Pt5Ni3 (P4/mmm)

The starting structure is a calculated one from the Alexandria database (agm003290607).

How was it computed?
The geometry is from PBEsol (our DFT code, 420 eV cutoff) under symmetry constraints. Single-point runs followed with r2SCAN (VASP) and MN15-L (VASP). Values from the machine-learned potential PET-OMat-S follow a separate relaxation.

Computing times, on virtual CPUs of a shared AMD EPYC server
Method | k-points | One run
PBEsol (our DFT code) | 15×15×3 | 69 s on 1 CPU
r2SCAN (VASP) | 15×15×3 | not given
MN15-L (VASP) | 15×15×3 | not given
PET-OMat-S | n/a | under 1 s on 1 CPU
PBEsol+DMFT (w2dynamics) | 14×14×2 | not given
One run is the wall time to compute the 8-atom cell from scratch, at fixed geometry with those k-points, plus any analysis of its bands, orbitals and charges, which differs between methods. DMFT's k-points and times are for primitive cells, which can have fewer atoms, and one run covers its bands and all the iterations of its loop.

MN15-L is a nonseparable meta-GGA of the Minnesota family, fitted mostly to molecules. The density of states is a broadened average over interpolated bands, and can be 20% or more from the value at the Fermi level itself. The spins were started parallel, and another order may lie lower.

What does the calculation predict?
Property | Method and value
Formation energy (eV/atom) | PBEsol gives −0.069, PET-OMat-S gives −0.085
Bulk modulus (GPa) | PBEsol gives 258, PET-OMat-S gives 220
Density of states within 0.4 eV of E_F (states/eV per atom) | PBEsol gives 1.47, r2SCAN gives 0.96, MN15-L gives 1.06
Shear modulus (GPa) | PBEsol gives 99, PET-OMat-S gives 79

What is known of its stability?
At 0 K, PBEsol finds no imaginary vibration at the zone centre.

Where are the atoms?
data_Pt5Ni3
_symmetry_space_group_name_H-M 'P4/mmm'
_symmetry_Int_Tables_number 123
_cell_length_a 2.707
_cell_length_b 2.707
_cell_length_c 14.626
_cell_angle_alpha 90
_cell_angle_beta 90
_cell_angle_gamma 90
loop_
_atom_site_label
_atom_site_fract_x
_atom_site_fract_y
_atom_site_fract_z
Ni1 0 0 0
Ni2 0.5 0.5 0.3795
Pt1 0 0 0.5
Pt2 0 0 0.2598
Pt3 0.5 0.5 0.1194